Relaxed structures: Nb6Pd7

In Nb6Pd7, every Pd atom was replaced by Fe or Co. Each began in the structure of Nb6Pd7, and the atoms and the lattice relaxed within its symmetry.

Nb6Pd7 (R-3m), relaxed in HSE06:
{"group": "R-3m", "cell": {"a": 5.175, "c": 27.318}, "sites": [["Nb", "6c", 0, 0, 0.169], ["Nb", "6c", 0, 0, 0.3441], ["Nb", "6c", 0, 0, 0.4543], ["Pd", "3a", 0, 0, 0], ["Pd", "18h", 0.0018, 0.5009, 0.4132]]}

Nb6Fe7 (R-3m), spin-polarized, relaxed in HSE06:
{"group": "R-3m", "cell": {"a": 4.989, "c": 27.213}, "sites": [["Fe", "3a", 0, 0, 0], ["Fe", "18h", 0.0001, 0.5, 0.5918], ["Nb", "6c", 0, 0, 0.1694], ["Nb", "6c", 0, 0, 0.3506], ["Nb", "6c", 0, 0, 0.4561]]}

Nb6Co7 (R-3m), held on the lattice of Nb6Pd7, spin-polarized, relaxed in r2SCAN:
{"group": "R-3m", "cell": {"a": 5.189, "c": 27.384}, "sites": [["Co", "3a", 0, 0, 0], ["Co", "18h", 0.0036, 0.5018, 0.4086], ["Nb", "6c", 0, 0, 0.1677], ["Nb", "6c", 0, 0, 0.346], ["Nb", "6c", 0, 0, 0.4504]]}

Nb6Co7 (R-3m), held on the lattice of Nb6Pd7, spin-polarized, relaxed in PBEsol:
{"group": "R-3m", "cell": {"a": 5.153, "c": 27.178}, "sites": [["Co", "3a", 0, 0, 0], ["Co", "18h", 0.0072, 0.5036, 0.5894], ["Nb", "6c", 0, 0, 0.1655], ["Nb", "6c", 0, 0, 0.3364], ["Nb", "6c", 0, 0, 0.4477]]}

Nb6Co7 (R-3m), held on the lattice of Nb6Pd7, spin-polarized, relaxed in HSE06:
{"group": "R-3m", "cell": {"a": 5.175, "c": 27.317}, "sites": [["Co", "3a", 0, 0, 0], ["Co", "18h", 0.0035, 0.5017, 0.4102], ["Nb", "6c", 0, 0, 0.1638], ["Nb", "6c", 0, 0, 0.3416], ["Nb", "6c", 0, 0, 0.4501]]}
